Relaxed structures: GaSe

In GaSe, one Ga atom in 16 (site 1 of 2) was replaced by Ti or Ir. All runs used one cell of 32 atoms, in which the atoms and the lattice relaxed.

GaSe (P-6m2), relaxed in r2SCAN+rVV10:
{"group": "P-6m2", "cell": {"a": 3.758, "c": 16.05}, "sites": [["Ga", "2g", 0, 0, 0.0757], ["Ga", "2i", "2/3", "1/3", 0.4242], ["Se", "2g", 0, 0, 0.3523], ["Se", "2h", "1/3", "2/3", 0.1478]]}

Ti substituting for Ga (site 1 of 2) in GaSe (P-6m2), 1 in 16, spin-polarized, relaxed in r2SCAN+rVV10:
{"group": "P3m1", "cell": {"a": 7.541, "c": 16.065}, "sites": [["Ga", "1a", 0, 0, 0.9315], ["Ga", "1c", "2/3", "1/3", 0.4241], ["Ga", "1c", "2/3", "1/3", 0.5757], ["Ga", "3d", 0.0008, 0.5004, 0.0716], ["Ga", "3d", 0.1667, 0.3335, 0.5759], ["Ga", "3d", 0.167, 0.334, 0.4244], ["Ga", "3d", 0.5027, 0.0055, 0.9196], ["Se", "1a", 0, 0, 0.3531], ["Se", "1a", 0, 0, 0.6471], ["Se", "1b", "1/3", "2/3", 0.1441], ["Se", "1b", "1/3", "2/3", 0.8523], ["Se", "3d", 0.0003, 0.5002, 0.3525], ["Se", "3d", 0.3297, 0.1648, 0.8499], ["Se", "3d", 0.3481, 0.174, 0.1508], ["Se", "3d", 0.5, 0.0001, 0.6473], ["Ti", "1a", 0, 0, 0.096]]}

Ti substituting for Ga (site 1 of 2) in GaSe (P-6m2), 1 in 16, spin-polarized, relaxed in rVV10:
{"group": "P3m1", "cell": {"a": 7.724, "c": 15.951}, "sites": [["Ga", "1a", 0, 0, 0.9347], ["Ga", "1c", "2/3", "1/3", 0.422], ["Ga", "1c", "2/3", "1/3", 0.5775], ["Ga", "3d", 0.0033, 0.5017, 0.0724], ["Ga", "3d", 0.1668, 0.3335, 0.5778], ["Ga", "3d", 0.1672, 0.3344, 0.4224], ["Ga", "3d", 0.5025, 0.0049, 0.9164], ["Se", "1a", 0, 0, 0.3495], ["Se", "1a", 0, 0, 0.6507], ["Se", "1b", "1/3", "2/3", 0.1484], ["Se", "1b", "1/3", "2/3", 0.8468], ["Se", "3d", 0.0003, 0.5002, 0.3486], ["Se", "3d", 0.3271, 0.1635, 0.8471], ["Se", "3d", 0.3465, 0.1733, 0.1537], ["Se", "3d", 0.5001, 0.0002, 0.6509], ["Ti", "1a", 0, 0, 0.1025]]}

Ir substituting for Ga (site 1 of 2) in GaSe (P-6m2), 1 in 16, spin-polarized, relaxed in r2SCAN+rVV10:
{"group": "P3m1", "cell": {"a": 7.539, "c": 15.845}, "sites": [["Ga", "1a", 0, 0, 0.9412], ["Ga", "1c", "2/3", "1/3", 0.4226], ["Ga", "1c", "2/3", "1/3", 0.576], ["Ga", "3d", 0.003, 0.5015, 0.9202], ["Ga", "3d", 0.0068, 0.5034, 0.0723], ["Ga", "3d", 0.1669, 0.3337, 0.5765], ["Ga", "3d", 0.1671, 0.3341, 0.423], ["Ir", "1a", 0, 0, 0.0936], ["Se", "1a", 0, 0, 0.3511], ["Se", "1a", 0, 0, 0.6485], ["Se", "1b", "1/3", "2/3", 0.1492], ["Se", "1b", "1/3", "2/3", 0.8457], ["Se", "3d", 0.3229, 0.1615, 0.8557], ["Se", "3d", 0.3413, 0.1706, 0.144], ["Se", "3d", 0.5001, 0.0001, 0.3501], ["Se", "3d", 0.5004, 0.0008, 0.649]]}

Ir substituting for Ga (site 1 of 2) in GaSe (P-6m2), 1 in 16, spin-polarized, relaxed in rVV10:
{"group": "P3m1", "cell": {"a": 7.723, "c": 15.805}, "sites": [["Ga", "1a", 0, 0, 0.9403], ["Ga", "1c", "2/3", "1/3", 0.421], ["Ga", "1c", "2/3", "1/3", 0.5777], ["Ga", "3d", 0.0021, 0.501, 0.9181], ["Ga", "3d", 0.0056, 0.5028, 0.0737], ["Ga", "3d", 0.1669, 0.3338, 0.5784], ["Ga", "3d", 0.1672, 0.3343, 0.4216], ["Ir", "1a", 0, 0, 0.0959], ["Se", "1a", 0, 0, 0.3485], ["Se", "1a", 0, 0, 0.6518], ["Se", "1b", "1/3", "2/3", 0.1515], ["Se", "1b", "1/3", "2/3", 0.8424], ["Se", "3d", 0.3226, 0.1613, 0.8519], ["Se", "3d", 0.3395, 0.1698, 0.1473], ["Se", "3d", 0.5, 0.0001, 0.3469], ["Se", "3d", 0.5005, 0.0011, 0.6523]]}
